Tetragonal KAlSiO4 from first principles

The starting structure is a calculated one from the Alexandria database (agm005056000).

VASP relaxed the cell in r2SCAN, with PBE PAW potentials (O, Al, Si, K_sv), a 520 eV cutoff, Gaussian smearing of 0.02 eV. A copy was also relaxed with the hybrid HSE06 (VASP) and PBEsol (GPAW).

Computing times, on virtual CPUs of a shared Intel Xeon server
Method | k-points | One run
r2SCAN (VASP) | 7×7×7 | not given
PBEsol (GPAW) | 7×7×7 | 2.2 min on 2 CPUs
r2SCAN-L (VASP) | 7×7×7 | not given
mBJ (VASP) | 7×7×7 | not given
DD-PBE0 (VASP) | 4×4×4 | not given
HSE06 (VASP) | 3×3×3 | not given
RPA@r2SCAN (VASP) | n/a | not given
One run is the wall time to compute the 7-atom cell from scratch, at fixed geometry with those k-points, plus any analysis of its bands, orbitals and charges, which differs between methods. One run of DD-PBE0 (VASP) leaves out the run for its permittivity. Semilocal runs correct the energies, forces and stresses of HSE06 (VASP) for a coarse k-mesh, and a single run's time leaves them out. The RPA's time for a cell covers about twenty starts of its program, on the primitive cell and several k-meshes, which count as one run.

The HSE06 k-mesh is coarse, which can put its gap about 0.05 eV off.

The crystal is tetragonal (I-4). Its primitive cell in POSCAR format:
KAlSiO4
1.0
-2.663 2.663 3.7991
2.663 -2.663 3.7991
2.663 2.663 -3.7991
O Al Si K
4 1 1 1
Direct
0.2975 0.6303 0.1871
0.3697 0.5568 0.6672
0.4432 0.1104 0.8129
0.8896 0.7025 0.3328
0.5 0.5 0
0.25 0.75 0.5
0 0 0

K has 4 O at 2.79 Å; Al has 4 O at 1.74 Å; Si has 4 O at 1.62 Å.

Property | r2SCAN | HSE06 | PBEsol
Band gap (eV) | 5.33 | 6.40 | 4.72
Formation energy (eV/atom) | −3.050 | −2.927 | −2.757
Volume per atom (Å³) | 15.40 | 15.51 | 15.48
Harmonic-mean electron mass (m_e) | 0.515 | 0.512 | 0.498
Harmonic-mean hole mass (m_e) | 2.40 | 2.26 | 2.59
Highest TO phonon at Γ (cm⁻¹) | n/a | n/a | 997

In r2SCAN the gap is direct; the valence edge is mainly O p; the conduction edge is mainly O s. The hybrid DD-PBE0 in the program VASP disagrees on the band gap, giving 8.91 eV.

A sample of this composition has been made, with a cell that fits P31c (quoted by Mugnaioli et al., 2020).

At 0 K, r2SCAN finds it unstable against strain, though PBEsol finds no imaginary vibration at the zone centre. The RPA's numerical error is about 5 meV per atom in a crystal with a clear gap and 15 in one without, or at times three times that, so it doesn't resolve smaller differences. In RPA@r2SCAN (VASP), at the r2SCAN geometry, this crystal's formation energy from the elements is −3.060 eV/atom.